Magnetic moments of Ba2NiMoO6 (Fm-3m)

The starting structure is Materials Project mp-552567.

VASP relaxed the atoms and the lattice in PBE+U, with PBE PAW potentials (O, Ni_pv, Mo_pv, Ba_sv_GW), a 520 eV cutoff, Gaussian smearing of 0.05 eV, U = 6.2 eV on Ni d, U = 4.38 eV on Mo d and 5×5×5 k-points along the computed cell's own vectors. r2SCAN was run once at that geometry, with no U, from the same starting spins. The spins are collinear and spin–orbit coupling is left out, so no moment has an orbital part. An atom's moment is the part within a sphere round it, so the atoms' moments needn't add up to the cell's. In a test, such moments on V to Ni lay typically 0.2 to 0.4 μB from measured ordered moments. In a test, a search of spin orders like the one below ended with antiparallel spins for three in four known antiferromagnets, and with parallel ones for seven in eight ferromagnets.

Computing times, on virtual CPUs of a shared Intel Xeon server
Method | k-points | Work | Runs | Total CPU time
PBE+U (VASP) | 5×5×5 | 1 cell of 20 atoms, relaxed | 7 | 2 h
r2SCAN (VASP) | 5×5×5 | 1 cell of 20 atoms, fixed geometry | 1 | 76 min
A total includes any relaxation, mostly from another method's geometry, and further runs for band edges, spin states, other properties or references, whose cells and meshes can differ.

The PBE+U formation energy is against the pure elements, each relaxed by the same method but with no U on Ni or Mo. It includes the fitted corrections of Wang et al. (2021) that the Materials Project uses: −0.687 eV for each O, −2.541 eV for each Ni and −3.202 eV for each Mo. In a test on known compounds, such values lay typically 0.05 eV per atom from measured enthalpies, and over 0.18 in one case of ten. It doesn't show whether the crystal is stable against other compounds.

The crystal is cubic (Fm-3m). Its 20-atom cell in extended XYZ format, in Å:
20
Lattice="-4.0667 4.0667 0 4.0667 0 4.0667 8.1334 4.0667 -4.0667" pbc="T T T"
O 0 2.127 0
O 0 4.067 1.94
O 1.94 4.067 0
O 4.067 1.94 0
O 4.067 4.067 2.127
O -1.94 4.067 0
O 4.067 6.194 0
O 4.067 4.067 -2.127
O 10.073 4.067 0
O 8.133 6.007 0
O 8.133 4.067 -1.94
O 6.194 4.067 0
Ni 0 0 0
Ni 4.067 4.067 0
Mo 0 4.067 0
Mo 8.133 4.067 0
Ba 2.033 2.033 2.033
Ba 6.1 2.033 2.033
Ba 2.033 6.1 -2.033
Ba 6.1 6.1 -2.033

Spin moments in μB, in the same order of atoms:
PBE+U: 0.02 0.02 −0.02 −0.02 −0.02 0.02 −0.02 −0.02 0.02 0.02 0.02 −0.02 1.80 −1.80 0.00 0.00 0.00 0.00 0.00 0.00
r2SCAN: 0.04 0.04 −0.04 −0.04 −0.04 0.04 −0.04 −0.04 0.04 0.04 0.04 −0.04 1.68 −1.68 0.00 0.00 0.00 0.00 0.00 0.00

Net spin moment of the 20-atom cell: PBE+U gives 0.00 μB, r2SCAN gives 0.00 μB
Formation energy: PBE+U gives −2.519 eV/atom
Volume: PBE+U gives 13.45 Å³ per atom

In PBE+U the state given has antiparallel spins that cancel, and a gap at the computed k-points. Its spins started with sizes of 3 μB on Ni. The cell was doubled to hold this order. The crystal was first relaxed from a start with parallel spins, and two other patterns of signs were then tried at that geometry. The lower lay 9 meV per atom of Ni below the first state, so it was relaxed in its turn and is the one given. The first had parallel spins, with a net moment of 4.00 μB for this cell. So small a difference leaves the true order open. The relaxation kept the symmetry of the atoms and their starting spins. Any distortions of under 0.02 Å were then averaged out.

The measured lattice constant a is 8.041 Å at 295 K (Eriksson et al., 2006; one of 2 reports), while PBE+U gives 8.133 Å. The measured ordered moment of Ni is 2.04 μB (quoted by Eriksson et al., 2006; it includes the orbital moment), while PBE+U gives 1.80 μB.